Crystal record: SrPdSb2O6 (R3)

This crystal was built from SrPdBi2O6 (R3) by replacing Bi by Sb.

How was it computed?
Structure relaxed by r2SCAN in the program VASP. Also run on that structure: the hybrid HSE06 (VASP). Relaxed separately: PBEsol (VASP).

Computing times, on virtual CPUs of a shared Intel Xeon server
Method | k-points | One run
r2SCAN (VASP) | 5×5×5 | not given
PBEsol (VASP) | 5×5×5 | not given
rSCAN (VASP) | 5×5×5 | not given
DD-PBE0 (VASP) | 3×3×3 | not given
HSE06 (VASP) | 3×3×3 | not given
PBEsol+DMFT (w2dynamics) | 6×6×6 | 6.9 min on 6 CPUs
One run is the wall time to compute the 10-atom cell from scratch, at fixed geometry with those k-points, plus any analysis of its bands, orbitals and charges, which differs between methods. One run of DD-PBE0 (VASP) leaves out the run for its permittivity. Semilocal runs correct the energies, forces and stresses of HSE06 (VASP) for a coarse k-mesh, and a single run's time leaves them out. DMFT's k-points and times are for primitive cells, which can have fewer atoms, and one run covers its bands and all the iterations of its loop.

Spin-orbit coupling is left out of the properties listed below, though the crystal holds Sb. The HSE06 k-mesh is coarse, which can put its gap about 0.05 eV off.

Where are the atoms?
data_SrPdSb2O6
_symmetry_space_group_name_H-M 'R3'
_symmetry_Int_Tables_number 146
_cell_length_a 6.035
_cell_length_b 6.035
_cell_length_c 14.439
_cell_angle_alpha 90
_cell_angle_beta 90
_cell_angle_gamma 120
loop_
_atom_site_label
_atom_site_fract_x
_atom_site_fract_y
_atom_site_fract_z
O1 0.3081 0.4158 0.051
O2 0.4306 0.0222 0.2113
Sr1 0 0 0.0149
Pd1 0 0 0.477
Sb1 0 0 0.7942
Sb2 0 0 0.2814

Sr has 6 O at 2.32 to 2.61 Å; Sb has 3 O at 2.07 to 2.08 Å; Pd has 6 O at 1.97 to 2.16 Å.

What is known of its stability?
At 0 K, r2SCAN finds almost no stiffness against one strain.

What does the calculation predict?
Property | r2SCAN | HSE06 | PBEsol
Band gap (eV) | 0.81 | 1.66 | 0.50
Formation energy (eV/atom) | −1.368 | n/a | −1.321
Volume per atom (Å³) | 15.18 | n/a | 14.48
Harmonic-mean electron mass (m_e) | 1.140 | 1.101 | 1.154
Harmonic-mean hole mass (m_e) | 4.40 | 4.41 | n/a
Highest TO phonon at Γ (cm⁻¹) | n/a | n/a | 631

In r2SCAN the conduction edge is mainly Pd d and O p. VdW-DF2 in the program VASP disagrees on the volume per atom, giving 16.47 Å³. Dynamical mean-field theory (PBEsol+DMFT in w2dynamics; U = 5.2 eV and J = 0.7 eV on Pd d; a static U of 8 eV on O p and 2 eV on Sb p) describes the paramagnet at 600 K. Such results depend on U and J, and a gap is typically 0.6 eV off. The paramagnet is an insulator, whose states are 6% Pd d just below the gap and 47% just above. It has a gap of about 0.9 eV and no large unscreened d moment.